Relaxed structures: Y5Ir4Pd

One point defect at a time was put into Y5Ir4Pd: Ir-on-Pd antisite; Ir vacancy (site 1 of 2). The perfect cell has 40 atoms. Its lattice was held, and the atoms relaxed.

Y5Ir4Pd (P4/mmm), relaxed in r2SCAN (VASP):
{"group": "P4/mmm", "cell": {"a": 3.387, "c": 17.645}, "sites": [["Ir", "2h", 0.5, 0.5, 0.0991], ["Ir", "2h", 0.5, 0.5, 0.2985], ["Pd", "1d", 0.5, 0.5, 0.5], ["Y", "1a", 0, 0, 0], ["Y", "2g", 0, 0, 0.1978], ["Y", "2g", 0, 0, 0.3946]]}

Y5Ir4Pd (P4/mmm), relaxed in PBEsol (VASP):
{"group": "P4/mmm", "cell": {"a": 3.356, "c": 17.436}, "sites": [["Ir", "2h", 0.5, 0.5, 0.0991], ["Ir", "2h", 0.5, 0.5, 0.2984], ["Pd", "1d", 0.5, 0.5, 0.5], ["Y", "1a", 0, 0, 0], ["Y", "2g", 0, 0, 0.1979], ["Y", "2g", 0, 0, 0.3948]]}

A neutral Ir-on-Pd antisite in Y5Ir4Pd (P4/mmm), 40-atom cell, relaxed in r2SCAN (VASP):
{"group": "I4/mmm", "cell": {"a": 6.774, "c": 35.291}, "sites": [["Ir", "2b", 0, 0, 0.5], ["Ir", "4e", 0, 0, 0.1001], ["Ir", "4e", 0, 0, 0.2004], ["Ir", "4e", 0, 0, 0.2999], ["Ir", "4e", 0, 0, 0.3993], ["Ir", "8g", 0, 0.5, 0.1002], ["Ir", "8g", 0, 0.5, 0.2002], ["Pd", "2a", 0, 0, 0], ["Pd", "4c", 0, 0.5, 0], ["Y", "8f", 0.25, 0.25, 0.25], ["Y", "16m", 0.2478, 0.2478, 0.4484], ["Y", "16m", 0.2497, 0.2497, 0.1506]]}

A neutral Ir-on-Pd antisite in Y5Ir4Pd (P4/mmm), 40-atom cell, relaxed in PBEsol (VASP):
{"group": "I4/mmm", "cell": {"a": 6.711, "c": 34.873}, "sites": [["Ir", "2b", 0, 0, 0.5], ["Ir", "4e", 0, 0, 0.1001], ["Ir", "4e", 0, 0, 0.2004], ["Ir", "4e", 0, 0, 0.2999], ["Ir", "4e", 0, 0, 0.3993], ["Ir", "8g", 0, 0.5, 0.1002], ["Ir", "8g", 0, 0.5, 0.2002], ["Pd", "2a", 0, 0, 0], ["Pd", "4c", 0, 0.5, 0], ["Y", "8f", 0.25, 0.25, 0.25], ["Y", "16m", 0.2478, 0.2478, 0.4485], ["Y", "16m", 0.2497, 0.2497, 0.1506]]}

A neutral Ir vacancy (site 1 of 2) in Y5Ir4Pd (P4/mmm), 40-atom cell, relaxed in r2SCAN (VASP):
{"group": "I4mm", "cell": {"a": 6.774, "c": 35.291}, "sites": [["Ir", "2a", 0, 0, 0.1008], ["Ir", "2a", 0, 0, 0.2008], ["Ir", "2a", 0, 0, 0.3992], ["Ir", "2a", 0, 0, 0.6007], ["Ir", "2a", 0, 0, 0.7016], ["Ir", "2a", 0, 0, 0.7997], ["Ir", "2a", 0, 0, 0.8979], ["Ir", "4b", 0, 0.5, 0.1009], ["Ir", "4b", 0, 0.5, 0.201], ["Ir", "4b", 0, 0.5, 0.2996], ["Ir", "4b", 0, 0.5, 0.3987], ["Pd", "2a", 0, 0, 0.4997], ["Pd", "2a", 0, 0, 0], ["Pd", "4b", 0, 0.5, 0.4999], ["Y", "8c", 0.249, 0.249, 0.9471], ["Y", "8c", 0.2496, 0.2496, 0.6513], ["Y", "8c", 0.2498, 0.2498, 0.5527], ["Y", "8c", 0.2499, 0.2499, 0.2501], ["Y", "8c", 0.2499, 0.2499, 0.8489]]}

A neutral Ir vacancy (site 1 of 2) in Y5Ir4Pd (P4/mmm), 40-atom cell, relaxed in PBEsol (VASP):
{"group": "I4mm", "cell": {"a": 6.711, "c": 34.873}, "sites": [["Ir", "2a", 0, 0, 0.1008], ["Ir", "2a", 0, 0, 0.2005], ["Ir", "2a", 0, 0, 0.3995], ["Ir", "2a", 0, 0, 0.6007], ["Ir", "2a", 0, 0, 0.7018], ["Ir", "2a", 0, 0, 0.7996], ["Ir", "2a", 0, 0, 0.8976], ["Ir", "4b", 0, 0.5, 0.1009], ["Ir", "4b", 0, 0.5, 0.201], ["Ir", "4b", 0, 0.5, 0.2996], ["Ir", "4b", 0, 0.5, 0.3987], ["Pd", "2a", 0, 0, 0], ["Pd", "2a", 0, 0, 0.4997], ["Pd", "4b", 0, 0.5, 0.4999], ["Y", "8c", 0.2489, 0.2489, 0.9471], ["Y", "8c", 0.2495, 0.2495, 0.6512], ["Y", "8c", 0.2496, 0.2496, 0.2501], ["Y", "8c", 0.2498, 0.2498, 0.3488], ["Y", "8c", 0.2498, 0.2498, 0.5527]]}
